Crystal record: Zr2NS (P63/mmc)

This crystal was built from Zr2CS (P63/mmc) by replacing C by N.

Method
The geometry is from r2SCAN (our DFT code, 500 eV cutoff) under symmetry constraints. Values from PBEsol (our DFT code) follow a separate relaxation.

Computing times, on virtual CPUs of a shared AMD EPYC server
Method | k-points | One run
r2SCAN (our DFT code) | 13×13×3 | 37 s on 1 CPU
PBEsol (our DFT code) | 13×13×3 | 22 s on 1 CPU
TASK (VASP) | 13×13×3 | not given
rSCAN (VASP) | 13×13×3 | not given
HSE06 (our DFT code) | 11×11×3 | 52 s on 6 CPUs
One run is the wall time to compute the 8-atom cell from scratch, at fixed geometry with those k-points, plus any analysis of its bands, orbitals and charges, which differs between methods.

The formation energy's elemental references include the S8 molecule. The resistivity is only the part that phonons cause in a perfect, ordered crystal, by the Boltzmann equation with harmonic phonons and no thermal expansion. In tests, half of 74 compounds measured 1.1 to 2 times r2SCAN's value, or 1.2 to 2.1 times PBEsol's, in part from their defects. A quarter measured more, carbides often several times as much, and a few about a third less than was computed. The mean over directions is the inverse of the mean conductivity, and is near a polycrystal's value.

Properties
Property | Method and value
Formation energy (eV/atom) | r2SCAN gives −1.841, PBEsol gives −1.825
Volume per atom (Å³) | r2SCAN gives 15.00, PBEsol gives 14.53
Resistivity from phonons at 300 K (mean over directions), in μΩ cm | r2SCAN gives 27.9, PBEsol gives 20.0
Bulk modulus (GPa) | PBEsol gives 188

It has no band gap in r2SCAN, and the states at the Fermi level are mainly Zr d. It has none in HSE06 either.

Stability
At 0 K, r2SCAN finds no imaginary vibration in a supercell of 256 atoms.

Structure
The crystal is hexagonal (P63/mmc). Its primitive cell in JSON:
{"lattice_angstrom": [[3.4075, 0.0, 0.0], [-1.7037, 2.951, 0.0], [0.0, 0.0, 11.9304]], "species": ["N", "N", "S", "S", "Zr", "Zr", "Zr", "Zr"], "fractional": [[0.0, 0.0, 0.0], [0.0, 0.0, 0.5], [0.3333, 0.6667, 0.25], [0.6667, 0.3333, 0.75], [0.3333, 0.6667, 0.5973], [0.6667, 0.3333, 0.4027], [0.6667, 0.3333, 0.0973], [0.3333, 0.6667, 0.9027]]}